Computed properties of Pd6AlPb (Amm2)

Pd6AlPb was modelled from Pd6AlSb (P4/mmm) by rearranging the Al and Sb atoms into a pattern of space group Amm2, then replacing Sb by Pb.

Our DFT code relaxed the cell in r2SCAN, with our DFT code's soft PAW datasets, plane waves to 500 eV, Gaussian smearing of 0.1 eV. That geometry also served for the hybrid HSE06 (our DFT code). A copy was also relaxed with PBEsol (our DFT code).

Computing times, on virtual CPUs of a shared AMD EPYC server
Method | k-points | One run
r2SCAN (our DFT code) | 6×4×6 | 4.2 min on 4 CPUs
r2SCAN (VASP) | 6×4×6 | not given
PBEsol (our DFT code) | 6×4×6 | 3.7 min on 2 CPUs
HSE06 (our DFT code) | 6×4×6 | 2.8 min on 16 CPUs
One run is the wall time to compute the 24-atom cell from scratch, at fixed geometry with those k-points, plus any analysis of its bands, orbitals and charges, which differs between methods.

HSE06 tends to make a metal's bands too wide and its moments too large, so a GGA is often nearer to measurement. The density of states is a broadened average over interpolated bands, and can be 20% or more from the value at the Fermi level itself.

data_Pd6AlPb
_symmetry_space_group_name_H-M 'Amm2'
_symmetry_Int_Tables_number 38
_cell_length_a 7.858
_cell_length_b 5.652
_cell_length_c 16.993
_cell_angle_alpha 90
_cell_angle_beta 90
_cell_angle_gamma 90
loop_
_atom_site_label
_atom_site_fract_x
_atom_site_fract_y
_atom_site_fract_z
Al1 0 0 0.4991
Al2 0 0 0.8379
Pb1 0 0 0.1627
Pd1 0 0 0.9963
Pd2 0 0 0.3402
Pd3 0 0 0.6603
Pd4 0.5 0 0.9977
Pd5 0.5 0 0.3407
Pd6 0.5 0 0.6637
Pd7 0.2429 0.2457 0.4187
Pd8 0.2356 0.256 0.2534
Pd9 0.2532 0.2597 0.0779
Al3 0.5 0 0.4993
Pb2 0.5 0 0.8328
Pb3 0.5 0 0.1693

At 0 K, the machine-learned potential PET-OMat-S finds a vibration that is very soft or unstable.

Property | r2SCAN | HSE06 | PBEsol
Formation energy (eV/atom) | −0.451 | n/a | −0.449
Volume per atom (Å³) | 15.72 | n/a | 15.38
Density of states within 0.4 eV of E_F (states/eV per atom) | 0.62 | 0.45 | 0.65

It has no band gap in r2SCAN, and the states at the Fermi level are mainly Pd d. It has none in HSE06 either.